Crystal record: Ba2SrCu3As3 (R32)

This crystal was modelled from SrCuAs (P-6m2) by replacing 66.7% of the Sr by Ba in an ordered pattern.

How was it computed?
Structure relaxed by r2SCAN in our DFT code. Relaxed separately: PBEsol (our DFT code) and the machine-learned potential PET-MAD-S 1.6.

Computing times, on virtual CPUs of a shared AMD EPYC server
Method | k-points | One run
r2SCAN (our DFT code) | 6×6×6 | 90 s on 1 CPU
PBEsol (our DFT code) | 6×6×6 | 71 s on 1 CPU
MS2 (VASP) | 6×6×6 | not given
HSE06 (our DFT code) | 6×6×6 | 2.2 min on 8 CPUs
PET-MAD-S 1.6 | n/a | under 1 s on 1 CPU
One run is the wall time to compute the 9-atom cell from scratch, at fixed geometry with those k-points, plus any analysis of its bands, orbitals and charges, which differs between methods.

The density of states is a broadened average over interpolated bands, and can be 20% or more from the value at the Fermi level itself.

Where are the atoms?
The crystal is trigonal (R32). Its primitive cell in extended XYZ format, in Å:
9
Lattice="-2.1414 -3.709 4.5742 4.2827 0 4.5742 -2.1414 3.709 4.5742" pbc="T T T"
Cu -2.151 -1.242 6.861
Cu 0 2.484 6.861
Cu 2.151 -1.242 6.861
As 0 -2.492 6.861
As 2.158 1.246 6.861
As -2.158 1.246 6.861
Sr 0 0 0
Ba 0 0 4.586
Ba 0 0 9.137

What does the calculation predict?
Property | Method and value
Formation energy (eV/atom) | r2SCAN gives −0.902, PBEsol gives −0.769, PET-MAD-S 1.6 gives −0.907
Volume per atom (Å³) | r2SCAN gives 24.22, PBEsol gives 23.37, PET-MAD-S 1.6 gives 24.35
Bulk modulus (GPa) | r2SCAN gives 59, PBEsol gives 61, PET-MAD-S 1.6 gives 57
Density of states within 0.4 eV of E_F (states/eV per atom) | r2SCAN gives 0.22, PBEsol gives 0.30
Shear modulus (GPa) | r2SCAN gives 38, PBEsol gives 38, PET-MAD-S 1.6 gives 35

It has no band gap in r2SCAN.

What is known of its stability?
At 0 K, PBEsol finds no imaginary vibration at the zone centre. Its r2SCAN energy of mixing from SrCuAs and BaCuAs in the P-6m2 structure is +10 meV/atom.